Relaxed structures: Zr4WZn3

Films of Zr4WZn3 with (110) faces were cut to different thicknesses. Each has the bulk's composition, and bare surfaces. The in-plane lattice was held at the bulk's, and all atoms relaxed.

Zr4WZn3 (P4/mmm), relaxed in PBEsol:
{"group": "P4/mmm", "cell": {"a": 3.345, "c": 12.912}, "sites": [["W", "1c", 0.5, 0.5, 0], ["Zn", "1d", 0.5, 0.5, 0.5], ["Zn", "2h", 0.5, 0.5, 0.2503], ["Zr", "2g", 0, 0, 0.1219], ["Zr", "2g", 0, 0, 0.3748]]}

The (110) surface of Zr4WZn3 (P4/mmm), 4.7 Å film, relaxed in r2SCAN:
16
Lattice="13.1174 0 0 0 4.7636 0 0 0 15.3655" pbc="T T F"
Zn 6.559 0 6.16
Zr 1.509 2.382 6.477
Zr 11.608 2.382 6.477
Zr 5.104 2.382 6.619
Zr 8.014 2.382 6.619
W 0 0 6.658
Zn 3.24 0 6.654
Zn 9.878 0 6.654
Zr 5.104 0 8.746
Zr 8.014 0 8.746
W 0 2.382 8.707
Zn 3.24 2.382 8.712
Zn 9.878 2.382 8.712
Zr 1.509 0 8.888
Zr 11.608 0 8.888
Zn 6.559 2.382 9.206

The (110) surface of Zr4WZn3 (P4/mmm), 4.7 Å film, relaxed in PBEsol:
16
Lattice="12.9116 0 0 0 4.731 0 0 0 15.3655" pbc="T T F"
Zn 6.456 0 6.153
Zr 1.502 2.366 6.493
Zr 11.409 2.366 6.493
Zn 3.177 0 6.61
Zn 9.735 0 6.61
W 0 0 6.66
Zr 5.014 2.366 6.668
Zr 7.898 2.366 6.668
Zr 5.014 0 8.697
Zr 7.898 0 8.697
W 0 2.366 8.706
Zn 3.177 2.366 8.755
Zn 9.735 2.366 8.755
Zr 1.502 0 8.873
Zr 11.409 0 8.873
Zn 6.456 2.366 9.212

The (110) surface of Zr4WZn3 (P4/mmm), 7.1 Å film, relaxed in r2SCAN:
24
Lattice="13.1174 0 0 0 4.7636 0 0 0 17.7311" pbc="T T F"
Zn 6.559 0 6.405
Zr 1.507 2.382 6.433
Zr 11.611 2.382 6.433
Zn 3.233 0 6.531
Zn 9.884 0 6.531
W 0 0 6.589
Zr 4.916 2.382 6.66
Zr 8.201 2.382 6.66
Zr 1.592 0 8.866
Zr 4.93 0 8.866
Zr 8.187 0 8.866
Zr 11.525 0 8.866
W 0 2.382 8.866
Zn 3.075 2.382 8.866
Zn 6.559 2.382 8.866
Zn 10.042 2.382 8.866
W 0 0 11.142
Zr 4.916 2.382 11.071
Zr 8.201 2.382 11.071
Zn 3.233 0 11.2
Zn 9.884 0 11.2
Zn 6.559 0 11.326
Zr 1.507 2.382 11.298
Zr 11.611 2.382 11.298

The (110) surface of Zr4WZn3 (P4/mmm), 7.1 Å film, relaxed in PBEsol:
24
Lattice="12.9116 0 0 0 4.731 0 0 0 17.7311" pbc="T T F"
Zr 1.489 2.366 6.44
Zr 11.422 2.366 6.44
Zn 3.165 0 6.512
Zn 6.456 0 6.451
Zn 9.747 0 6.512
W 0 0 6.618
Zr 4.806 2.366 6.724
Zr 8.105 2.366 6.724
Zr 1.576 0 8.866
Zr 4.837 0 8.866
Zr 8.074 0 8.866
Zr 11.335 0 8.866
W 0 2.366 8.866
Zn 2.991 2.366 8.866
Zn 6.456 2.366 8.866
Zn 9.921 2.366 8.866
Zr 4.806 2.366 11.008
Zr 8.105 2.366 11.008
W 0 0 11.113
Zn 3.165 0 11.219
Zn 9.747 0 11.219
Zn 6.456 0 11.281
Zr 1.489 2.366 11.291
Zr 11.422 2.366 11.291

The (110) surface of Zr4WZn3 (P4/mmm), 9.5 Å film, relaxed in r2SCAN:
32
Lattice="13.1174 0 0 0 4.7636 0 0 0 20.0966" pbc="T T F"
Zn 6.559 0 6.377
Zr 1.514 2.382 6.438
Zr 11.604 2.382 6.438
W 0 0 6.587
Zn 3.273 0 6.551
Zn 9.845 0 6.551
Zr 4.992 2.382 6.579
Zr 8.126 2.382 6.579
Zr 1.593 0 8.844
Zr 11.524 0 8.844
Zn 3.187 2.382 8.828
Zn 9.93 2.382 8.828
Zr 4.916 0 8.891
Zr 8.202 0 8.891
W 0 2.382 8.858
Zn 6.559 2.382 8.901
W 0 0 11.239
Zn 6.559 0 11.196
Zr 4.916 2.382 11.206
Zr 8.202 2.382 11.206
Zn 3.187 0 11.269
Zn 9.93 0 11.269
Zr 1.593 2.382 11.253
Zr 11.524 2.382 11.253
Zr 4.992 0 13.518
Zr 8.126 0 13.518
W 0 2.382 13.51
Zn 3.273 2.382 13.546
Zn 9.845 2.382 13.546
Zr 1.514 0 13.658
Zr 11.604 0 13.658
Zn 6.559 2.382 13.719

The (110) surface of Zr4WZn3 (P4/mmm), 9.5 Å film, relaxed in PBEsol:
32
Lattice="12.9116 0 0 0 4.731 0 0 0 20.0966" pbc="T T F"
Zn 6.456 0 6.403
Zr 1.495 2.366 6.461
Zr 11.417 2.366 6.461
W 0 0 6.616
Zn 3.217 0 6.551
Zn 9.695 0 6.551
Zr 4.901 2.366 6.635
Zr 8.011 2.366 6.635
Zn 3.126 2.366 8.841
Zn 9.785 2.366 8.841
Zr 1.576 0 8.85
Zr 4.833 0 8.904
Zr 8.078 0 8.904
Zr 11.335 0 8.85
W 0 2.366 8.872
Zn 6.456 2.366 8.921
W 0 0 11.225
Zn 6.456 0 11.176
Zr 1.576 2.366 11.246
Zr 4.833 2.366 11.193
Zr 8.078 2.366 11.193
Zr 11.335 2.366 11.246
Zn 3.126 0 11.255
Zn 9.785 0 11.255
Zr 4.901 0 13.461
Zr 8.011 0 13.461
W 0 2.366 13.48
Zn 3.217 2.366 13.545
Zn 9.695 2.366 13.545
Zr 1.495 0 13.636
Zr 11.417 0 13.636
Zn 6.456 2.366 13.693

The (110) surface of Zr4WZn3 (P4/mmm), 11.8 Å film, relaxed in r2SCAN:
40
Lattice="13.1174 0 0 0 4.7636 0 0 0 22.4622" pbc="T T F"
Zn 6.559 0 6.342
Zr 1.513 2.382 6.43
Zr 11.605 2.382 6.43
Zn 3.27 0 6.539
Zn 9.847 0 6.539
W 0 0 6.566
Zr 4.999 2.382 6.575
Zr 8.118 2.382 6.575
Zr 1.592 0 8.836
Zr 11.525 0 8.836
Zn 3.206 2.382 8.82
Zn 9.912 2.382 8.82
Zr 4.935 0 8.863
Zr 8.183 0 8.863
W 0 2.382 8.857
Zn 6.559 2.382 8.928
W 0 0 11.231
Zn 3.256 0 11.231
Zn 6.559 0 11.231
Zn 9.861 0 11.231
Zr 1.587 2.382 11.231
Zr 4.879 2.382 11.231
Zr 8.238 2.382 11.231
Zr 11.531 2.382 11.231
Zn 6.559 2.382 13.534
Zr 1.592 0 13.626
Zr 4.935 0 13.599
Zr 8.183 0 13.599
Zr 11.525 0 13.626
W 0 2.382 13.605
Zn 3.206 2.382 13.642
Zn 9.912 2.382 13.642
W 0 0 15.896
Zn 3.27 0 15.923
Zn 9.847 0 15.923
Zr 4.999 2.382 15.888
Zr 8.118 2.382 15.888
Zr 1.513 2.382 16.032
Zr 11.605 2.382 16.032
Zn 6.559 0 16.12

The (110) surface of Zr4WZn3 (P4/mmm), 11.8 Å film, relaxed in PBEsol:
40
Lattice="12.9116 0 0 0 4.731 0 0 0 22.4622" pbc="T T F"
Zn 6.456 0 6.36
Zr 1.495 2.366 6.462
Zr 11.417 2.366 6.462
W 0 0 6.615
Zn 3.217 0 6.552
Zn 9.695 0 6.552
Zr 4.916 2.366 6.634
Zr 7.995 2.366 6.634
Zn 3.15 2.366 8.839
Zn 9.762 2.366 8.839
Zr 1.579 0 8.855
Zr 4.859 0 8.876
Zr 8.053 0 8.876
Zr 11.332 0 8.855
W 0 2.366 8.873
Zn 6.456 2.366 8.961
W 0 0 11.231
Zn 3.203 0 11.231
Zn 6.456 0 11.231
Zn 9.708 0 11.231
Zr 1.566 2.366 11.231
Zr 4.796 2.366 11.231
Zr 8.115 2.366 11.231
Zr 11.346 2.366 11.231
Zn 6.456 2.366 13.501
Zr 1.579 0 13.607
Zr 4.859 0 13.586
Zr 8.053 0 13.586
Zr 11.332 0 13.607
W 0 2.366 13.589
Zn 3.15 2.366 13.623
Zn 9.762 2.366 13.623
W 0 0 15.847
Zr 4.916 2.366 15.829
Zr 7.995 2.366 15.829
Zn 3.217 0 15.911
Zn 9.695 0 15.911
Zr 1.495 2.366 16
Zr 11.417 2.366 16
Zn 6.456 0 16.102
